Crystal record: MgZn3HfO6 (R3m)

This crystal was derived from MgZn3SnO6 (R3m; itself made from Zn3In2O6 by substitution) by replacing Sn by Hf.

Structure relaxed by PBE in the program VASP. Also run on that structure: LAK (VASP). Relaxed separately: the machine-learned potential SevenNet-l3i5.

Computing times, on virtual CPUs of a shared server
Method | k-points | One run
PBE (VASP) | 9×9×9 | 2.9 min on 4 CPUs
LAK (VASP) | 9×9×9 | 11 min on 12 CPUs
SevenNet-l3i5 | n/a | under 1 s on 1 CPU
One run is the wall time to compute the 11-atom cell from scratch, at fixed geometry with those k-points, plus any analysis of its bands, orbitals and charges, which differs between methods.

The crystal is trigonal (R3m). Its primitive cell in POSCAR format:
MgZn3HfO6
1.0
2.9239 0 -1.6881
-2.9239 0 -1.6881
0.9746 13.6439 1.6881
O Mg Zn Hf
6 1 3 1
Direct
0.0817 0.1634 0.2451
0.936 0.8721 0.8081
0.8095 0.619 0.4284
0.2053 0.4105 0.6158
0.6854 0.3709 0.0563
0.311 0.622 0.933
0.1309 0.2618 0.3928
0.735 0.4699 0.2049
0.255 0.51 0.7649
0.8589 0.7178 0.5767
0.9913 0.9825 0.9738

Hf has 7 O at 2.03 to 2.26 Å; Mg has 4 O at 2.01 Å.

Property | Method and value
Band gap (eV) | PBE gives 1.74, LAK gives 2.36
Formation energy (eV/atom) | PBE gives −2.167, SevenNet-l3i5 gives −2.157
Volume per atom (Å³) | PBE gives 12.24, SevenNet-l3i5 gives 12.27
Bulk modulus (GPa) | SevenNet-l3i5 gives 135
Harmonic-mean electron mass (m_e) | PBE gives 0.328
Harmonic-mean hole mass (m_e) | PBE gives 2.42

In PBE the gap is direct; the valence edge is mainly O p and Zn d; the conduction edge is mainly Zn s and O s.

At 0 K, SevenNet-l3i5 finds no imaginary vibration in a supercell of 44 atoms.